La2Zn2AsSbO2 (P4mm)

The starting structure is a calculated one from the Open Quantum Materials Database.

How was it computed?
The geometry is from r2SCAN (our DFT code, 500 eV cutoff) under symmetry constraints. Values from PBEsol (our DFT code) and the machine-learned potential SevenNet-0 follow a separate relaxation.

Computing times, on virtual CPUs of a shared AMD EPYC server
Method | k-points | One run
r2SCAN (our DFT code) | 7×7×3 | 51 s on 1 CPU
r2SCAN (VASP) | 7×7×3 | not given
PBEsol (our DFT code) | 7×7×3 | 34 s on 1 CPU
TM (VASP) | 7×7×3 | not given
r2SCAN-L (VASP) | 7×7×3 | not given
r2SCAN+D3(BJ)-ATM (our DFT code) | 7×7×3 | 63 s on 2 CPUs
HSE06 (our DFT code) | 4×4×2 | 70 s on 1 CPU
SevenNet-0 | n/a | under 1 s on 1 CPU
One run is the wall time to compute the 8-atom cell from scratch, at fixed geometry with those k-points, plus any analysis of its bands, orbitals and charges, which differs between methods. Semilocal runs correct the energies, forces and stresses of HSE06 (our DFT code) for a coarse k-mesh, and a single run's time leaves them out.

Where are the atoms?
data_La2Zn2AsSbO2
_symmetry_space_group_name_H-M 'P4mm'
_symmetry_Int_Tables_number 99
_cell_length_a 4.158
_cell_length_b 4.158
_cell_length_c 9.366
_cell_angle_alpha 90
_cell_angle_beta 90
_cell_angle_gamma 90
loop_
_atom_site_label
_atom_site_fract_x
_atom_site_fract_y
_atom_site_fract_z
O1 0 0.5 0.872
Zn1 0 0.5 0.3513
As1 0.5 0.5 0.1885
Sb1 0 0 0.5352
La1 0 0 0.9998
La2 0.5 0.5 0.7461

La has 4 O at 2.39 to 2.40 Å.

What does the calculation predict?
Property | r2SCAN | PBEsol | SevenNet-0
Formation energy (eV/atom) | −2.008 | −1.829 | −1.840
Bulk modulus (GPa) | n/a | 71 | 59
Shear modulus (GPa) | n/a | 34 | 24

What is known of its stability?
At 0 K, PBEsol finds no imaginary vibration at the zone centre.